Relaxed structures: CuInS2

In CuInS2, one In atom in 8 was replaced by P, Ca or Rh. All runs used one cell of 32 atoms, in which the atoms and the lattice relaxed.

P substituting for In in CuInS2 (I-42d), 1 in 8, relaxed in r2SCAN:
32
Lattice="5.4703 -5.4591 0.0236 5.5366 5.5256 0.1172 5.644 0.1271 11.1892" pbc="T T T"
In 2.766 2.659 0.113
Cu 5.39 0.006 0.169
S 6.418 3.989 1.288
S 6.796 -1.288 1.484
S 9.829 1.536 1.49
S 4.16 1.225 1.743
Cu 5.581 -2.695 2.84
In 8.354 0.098 2.849
P 2.79 -0.05 2.899
Cu 5.523 2.711 2.891
S 7.136 -3.908 4.143
S 4.26 -1.254 4.165
S 9.716 -1.398 4.284
S 7.034 1.669 4.263
Cu 8.357 -2.66 5.637
In 11.142 0.134 5.616
Cu 8.451 2.951 5.581
In 5.666 0.177 5.682
S 7.151 -1.274 7.039
S 12.632 -1.23 7.041
S 9.631 1.546 6.994
S 9.561 -3.982 7.105
Cu 8.4 0.146 8.378
In 11.106 -2.569 8.485
Cu 13.791 0.116 8.491
In 11.123 2.861 8.515
S 7.023 1.334 9.813
S 9.678 4.369 9.85
S 9.716 -1.055 9.863
S 12.445 1.309 9.917
Cu 16.536 0.209 11.216
In 13.784 2.932 11.312

P substituting for In in CuInS2 (I-42d), 1 in 8, relaxed in PBEsol:
32
Lattice="5.4547 -5.436 0.0203 5.4881 5.4695 0.0988 5.5905 0.0953 11.0668" pbc="T T T"
In 2.728 2.637 0.102
Cu 5.349 -0.001 0.159
S 6.453 4.004 1.325
S 6.723 -1.295 1.445
S 9.791 1.477 1.454
S 4.137 1.208 1.687
Cu 5.555 -2.701 2.798
In 8.285 0.069 2.816
Cu 5.468 2.679 2.826
P 2.739 -0.074 2.861
S 7.064 -3.865 4.082
S 4.248 -1.335 4.105
S 9.652 -1.448 4.218
S 6.958 1.649 4.203
In 11.065 0.106 5.542
Cu 8.364 2.898 5.509
Cu 8.305 -2.676 5.568
In 5.607 0.124 5.606
S 9.522 1.496 6.905
S 9.472 -4.006 7.011
S 7.126 -1.298 6.955
S 12.575 -1.257 6.953
Cu 8.335 0.111 8.281
In 11.033 -2.599 8.365
Cu 13.704 0.069 8.412
In 11.035 2.801 8.401
S 9.652 -1.065 9.733
S 6.955 1.265 9.687
S 12.347 1.243 9.809
S 9.614 4.318 9.751
Cu 16.446 0.132 11.099
In 13.708 2.855 11.168

Ca substituting for In in CuInS2 (I-42d), 1 in 8, relaxed in r2SCAN:
{"group": "I-4", "cell": {"a": 7.807, "c": 22.54}, "sites": [["Ca", "2b", 0, 0, 0.5], ["Cu", "4e", 0, 0, 0.2544], ["Cu", "4f", 0, 0.5, 0.5013], ["Cu", "8g", 0.2468, 0.2471, 0.1264], ["In", "2a", 0, 0, 0], ["In", "2c", 0, 0.5, 0.25], ["In", "2d", 0, 0.5, 0.75], ["In", "8g", 0.2421, 0.2513, 0.8744], ["S", "8g", 0.0122, 0.7605, 0.3139], ["S", "8g", 0.0133, 0.2644, 0.0625], ["S", "8g", 0.0154, 0.2774, 0.5681], ["S", "8g", 0.016, 0.7701, 0.8091]]}

Ca substituting for In in CuInS2 (I-42d), 1 in 8, relaxed in PBEsol:
{"group": "I-4", "cell": {"a": 7.747, "c": 22.357}, "sites": [["Ca", "2b", 0, 0, 0.5], ["Cu", "4e", 0, 0, 0.2543], ["Cu", "4f", 0, 0.5, 0.5008], ["Cu", "8g", 0.2462, 0.247, 0.1262], ["In", "2a", 0, 0, 0], ["In", "2c", 0, 0.5, 0.25], ["In", "2d", 0, 0.5, 0.75], ["In", "8g", 0.2423, 0.2515, 0.8745], ["S", "8g", 0.0146, 0.7628, 0.314], ["S", "8g", 0.0155, 0.2668, 0.0625], ["S", "8g", 0.0176, 0.279, 0.5677], ["S", "8g", 0.0183, 0.7722, 0.8092]]}

Rh substituting for In in CuInS2 (I-42d), 1 in 8, relaxed in r2SCAN:
{"group": "I-4", "cell": {"a": 7.815, "c": 21.722}, "sites": [["Cu", "4e", 0, 0, 0.2476], ["Cu", "4f", 0, 0.5, 0.5019], ["Cu", "8g", 0.2387, 0.2498, 0.6224], ["In", "2a", 0, 0, 0], ["In", "2c", 0, 0.5, 0.25], ["In", "2d", 0, 0.5, 0.75], ["In", "8g", 0.2388, 0.7522, 0.6211], ["Rh", "2b", 0, 0, 0.5], ["S", "8g", 0.0136, 0.2639, 0.0632], ["S", "8g", 0.0138, 0.767, 0.3127], ["S", "8g", 0.014, 0.7611, 0.8149], ["S", "8g", 0.019, 0.2539, 0.5543]]}

Rh substituting for In in CuInS2 (I-42d), 1 in 8, relaxed in PBEsol:
{"group": "I-4", "cell": {"a": 7.754, "c": 21.566}, "sites": [["Cu", "4e", 0, 0, 0.2474], ["Cu", "4f", 0, 0.5, 0.5018], ["Cu", "8g", 0.2404, 0.2486, 0.6225], ["In", "2a", 0, 0, 0], ["In", "2c", 0, 0.5, 0.25], ["In", "2d", 0, 0.5, 0.75], ["In", "8g", 0.2381, 0.7518, 0.621], ["Rh", "2b", 0, 0, 0.5], ["S", "8g", 0.0154, 0.2665, 0.0631], ["S", "8g", 0.0157, 0.7695, 0.3126], ["S", "8g", 0.0168, 0.7633, 0.815], ["S", "8g", 0.0218, 0.2531, 0.554]]}

Rh substituting for In in CuInS2 (I-42d), 1 in 8, relaxed in r2SCAN+D3(BJ)-ATM:
{"group": "I-4", "cell": {"a": 7.787, "c": 21.617}, "sites": [["Cu", "4e", 0, 0, 0.2475], ["Cu", "4f", 0, 0.5, 0.5016], ["Cu", "8g", 0.2388, 0.2497, 0.6225], ["In", "2a", 0, 0, 0], ["In", "2c", 0, 0.5, 0.25], ["In", "2d", 0, 0.5, 0.75], ["In", "8g", 0.2383, 0.7524, 0.621], ["Rh", "2b", 0, 0, 0.5], ["S", "8g", 0.0138, 0.2642, 0.0634], ["S", "8g", 0.0141, 0.7675, 0.3127], ["S", "8g", 0.0141, 0.7614, 0.815], ["S", "8g", 0.0197, 0.2544, 0.5542]]}
